Li3AlNi3O8 (R-3m)

This crystal was modelled from Li3FeNi3O8 (R-3m) by replacing Fe by Al.

PBE: plane-wave DFT (VASP), gave the structure
PET-OMat-S: machine-learned potential, relaxed for itself

Computing times, on virtual CPUs of a shared server
Method | k-points | One run
PBE (VASP) | 7×7×7 | 1.8 min on 8 CPUs
PET-OMat-S | n/a | under 1 s on 1 CPU
One run is the wall time to compute the 15-atom cell from scratch, at fixed geometry with those k-points, plus any analysis of its bands, orbitals and charges, which differs between methods.

A machine-learned potential finds that this structure, once disturbed, distorts and gains at least 6 meV per atom. The density of states is a broadened average over interpolated bands, and can be 20% or more from the value at the Fermi level itself. PBE often misses the gap of magnetic compounds like this one. Bulk Li3AlNi3O8 was computed with parallel spins. At its relaxed geometry under PBE, one antiparallel start ends within 15 meV per magnetic atom, so the true order is left open.

Formation energy (eV/atom): PBE gives −1.543
Spin moment per atom (μB): PBE gives 0.13
Volume per atom (Å³): PBE gives 9.06, PET-OMat-S gives 9.16
Density of states within 0.4 eV of E_F (states/eV per atom): PBE gives 0.33

It has no band gap in PBE, and the states at the Fermi level are mainly Ni d and O p.

At 0 K, PET-OMat-S finds it unstable, with imaginary vibration at the zone centre (down to 116i cm⁻¹).

The crystal is trigonal (R-3m). Its primitive cell in fractional coordinates:
a, b, c = 5.871, 5.871, 5.871 Å; α, β, γ = 57.83°, 57.83°, 57.83°
Li 0 0.5 0
Li 0 0 0.5
Li 0.5 0 0
O 0.2559 0.2559 0.2559
O 0.7674 0.2602 0.7674
O 0.7674 0.7674 0.2602
O 0.7441 0.7441 0.7441
O 0.2602 0.7674 0.7674
O 0.2326 0.7398 0.2326
O 0.2326 0.2326 0.7398
O 0.7398 0.2326 0.2326
Al 0 0 0
Ni 0.5 0 0.5
Ni 0.5 0.5 0
Ni 0 0.5 0.5